Relaxed structures: GeSiN2O

Films of GeSiN2O with (100) faces were cut to different thicknesses. Each has the bulk's composition, and bare surfaces. Indices refer to the conventional cell of the ordered crystal (P21). The in-plane lattice was held at the bulk's, and all atoms relaxed.

GeSiN2O (P21), relaxed in PBEsol (GPAW):
{"group": "P2_1", "cell": {"a": 5.39, "b": 5.001, "c": 5.405, "beta": 116.72}, "sites": [["Ge", "2a", 0.023, 0.7744, 0.6774], ["N", "2a", 0.0894, 0.1332, 0.6711], ["N", "2a", 0.3492, 0.6127, 0.9236], ["O", "2a", 0.2423, 0.1995, 0.2233], ["Si", "2a", 0.333, 0.273, 0.9787]]}

The (100) surface of GeSiN2O (P21), 4.8 Å film, relaxed in PBEsol (GPAW):
10
Lattice="5.0008 0 0 0 5.4053 0 0 0 16.3485" pbc="T T F"
N 0.58 4.087 6.526
O 3.396 2.281 6.94
Si 4.048 3.757 6.982
N 3.127 4.949 7.758
Ge 1.315 4.802 7.985
Ge 3.816 1.158 8.364
N 0.626 1.012 8.591
Si 1.548 2.204 9.367
O 0.895 3.679 9.409
N 3.08 1.873 9.822

The (100) surface of GeSiN2O (P21), 9.6 Å film, relaxed in PBEsol (GPAW):
20
Lattice="5.0008 0 0 0 5.4053 0 0 0 21.1457" pbc="T T F"
N 0.587 4.111 6.512
O 3.352 2.345 7.007
Si 4.06 3.799 6.973
N 3.127 4.991 7.718
Ge 1.326 4.781 8.001
Ge 3.858 1.165 8.292
N 0.655 1.023 8.58
O 1.056 3.663 9.403
N 3.054 1.725 9.848
Si 1.355 2.091 9.767
N 0.554 1.81 11.298
Si 3.855 1.444 11.379
O 3.557 5.278 11.743
N 3.155 2.512 12.566
Ge 1.357 2.37 12.853
Ge 3.826 4.16 13.144
N 0.627 3.949 13.428
O 0.852 1.19 14.138
Si 1.56 5.141 14.173
N 3.088 4.83 14.634

The (100) surface of GeSiN2O (P21), 14.4 Å film, relaxed in PBEsol (GPAW):
30
Lattice="5.0008 0 0 0 5.4053 0 0 0 25.9429" pbc="T T F"
N 0.592 4.109 6.495
O 3.358 2.341 6.997
Si 4.066 3.795 6.959
N 3.133 4.987 7.705
Ge 1.331 4.776 7.985
Ge 3.863 1.16 8.281
N 0.66 1.016 8.568
O 1.063 3.655 9.383
N 3.058 1.717 9.837
Si 1.357 2.084 9.758
N 0.555 1.813 11.286
Si 3.859 1.476 11.371
O 3.485 5.344 11.811
N 3.156 2.553 12.537
Ge 1.362 2.354 12.858
Ge 3.862 4.161 13.085
N 0.656 3.963 13.406
O 0.984 1.172 14.132
Si 1.358 5.039 14.572
N 3.055 4.702 14.657
N 0.557 4.798 16.106
Si 3.857 4.431 16.185
O 3.563 2.861 16.56
N 3.16 0.094 17.375
Ge 1.363 5.355 17.662
Ge 3.831 1.739 17.958
N 0.633 1.528 18.237
O 0.857 4.174 18.946
Si 1.566 2.72 18.984
N 3.092 2.407 19.448

The (100) surface of GeSiN2O (P21), 19.2 Å film, relaxed in PBEsol (GPAW):
40
Lattice="5.0008 0 0 0 5.4053 0 0 0 30.7401" pbc="T T F"
N 0.594 4.114 6.485
Si 4.068 3.8 6.949
O 3.359 2.346 6.986
N 3.135 4.992 7.695
Ge 1.333 4.781 7.976
Ge 3.865 1.165 8.27
N 0.662 1.022 8.557
O 1.064 3.661 9.375
Si 1.359 2.09 9.748
N 3.06 1.722 9.826
N 0.558 1.815 11.277
Si 3.861 1.478 11.359
O 3.489 5.344 11.797
N 3.159 2.554 12.526
Ge 1.365 2.357 12.848
Ge 3.865 4.163 13.072
N 0.658 3.967 13.393
O 0.994 1.177 14.128
N 3.056 4.698 14.644
Si 1.358 5.039 14.565
N 0.556 4.798 16.096
Si 3.858 4.456 16.175
O 3.495 2.913 16.612
N 3.159 0.124 17.347
Ge 1.365 5.333 17.668
Ge 3.865 1.733 17.892
N 0.659 1.536 18.214
O 0.988 4.151 18.944
Si 1.361 2.612 19.381
N 3.058 2.275 19.464
N 0.56 2.368 20.914
Si 3.859 2 20.992
O 3.565 0.43 21.365
N 3.162 3.068 22.183
Ge 1.365 2.925 22.471
Ge 3.833 4.715 22.764
N 0.634 4.503 23.045
Si 1.567 0.29 23.791
O 0.859 1.744 23.754
N 3.094 5.382 24.255
